Relaxed structures: HgGaAlO4

Films of HgGaAlO4 with (11-20) faces were cut to different thicknesses. Each has the bulk's composition, and bare surfaces. Indices refer to the conventional cell of the ordered crystal (R3m). The in-plane lattice was held at the bulk's, and all atoms relaxed.

The (11-20) surface of HgGaAlO4 (R3m), 4.7 Å film, relaxed in PBEsol (VASP):
21
Lattice="9.5295 0 0 -1.0334 5.3363 0 0 0 16.1382" pbc="T T F"
O 4.33 2.082 5.394
O 8.182 3.114 5.575
Hg 6.247 2.625 5.664
Ga 2.871 2.177 6.435
O 1.091 1.421 6.528
O 1.863 3.777 6.62
Al 0.013 2.956 6.652
Hg 6.914 0.443 8.069
Al 0.671 0.568 8.069
O 3.278 1.227 8.069
O 8.647 1.538 8.069
O -0.323 4.131 8.069
O 4.432 4.416 8.069
Ga 2.619 4.735 8.069
Al 0.013 2.956 9.486
O 1.863 3.777 9.518
O 1.091 1.421 9.61
Ga 2.871 2.177 9.704
Hg 6.247 2.625 10.474
O 8.182 3.114 10.563
O 4.33 2.082 10.744

The (11-20) surface of HgGaAlO4 (R3m), 6.3 Å film, relaxed in PBEsol (VASP):
28
Lattice="9.5295 0 0 -1.0334 5.3363 0 0 0 17.7073" pbc="T T F"
O 4.52 2.04 5.593
Hg 6.21 3.086 6.128
O 1.09 1.265 6.432
Ga 2.885 2.03 6.438
O 8.14 3.917 6.518
O 1.824 3.585 6.571
Al 0.087 2.81 7.006
O 4.317 4.32 7.541
Al 0.317 0.114 7.61
Hg 6.654 0.455 7.585
O 8.454 1.361 7.567
Ga 2.511 4.584 7.98
O 3.243 1.075 8.055
O 0.206 4.041 8.426
O 0.723 1.373 9.282
Ga 3.027 1.916 9.727
O 2.727 3.743 9.652
Al -0.199 2.782 10.097
Hg 6.138 3.123 10.122
O 7.937 4.029 10.14
O 4.834 1.652 10.166
Al 0.604 0.142 10.702
O 2.341 0.917 11.136
O 8.657 1.249 11.189
O 0.573 3.933 11.275
Ga 2.368 4.698 11.269
Hg 6.727 0.418 11.58
O 4.003 4.708 12.115

The (11-20) surface of HgGaAlO4 (R3m), 7.8 Å film, relaxed in PBEsol (VASP):
35
Lattice="9.5295 0 0 -1.0334 5.3363 0 0 0 19.2764" pbc="T T F"
O 4.235 1.857 5.369
Hg 6.093 2.599 5.75
O 8.034 3.189 5.862
Ga 2.733 1.834 6.389
O 0.869 1.251 6.646
O 1.913 3.501 6.598
Al -0.041 2.876 6.83
O 4.635 4.412 7.56
Hg 6.763 0.775 7.912
Ga 2.8 4.475 7.895
O 3.23 0.884 7.966
Al 0.428 0.464 8.232
O 0.052 4.118 8.185
O 8.562 1.836 8.282
O 1.183 1.326 9.638
O 5.141 1.683 9.638
Ga 3.165 1.755 9.638
Al -0.61 3.187 9.638
O 2.798 3.634 9.638
Hg 5.89 3.594 9.638
O 7.711 4.727 9.638
Al 0.428 0.464 11.044
O 8.562 1.836 10.995
O 0.052 4.118 11.092
O 3.23 0.884 11.31
Hg 6.763 0.775 11.364
Ga 2.8 4.475 11.381
O 4.635 4.412 11.716
Al -0.041 2.876 12.446
O 0.869 1.251 12.63
O 1.913 3.501 12.678
Ga 2.733 1.834 12.888
O 8.034 3.189 13.414
Hg 6.093 2.599 13.527
O 4.235 1.857 13.907
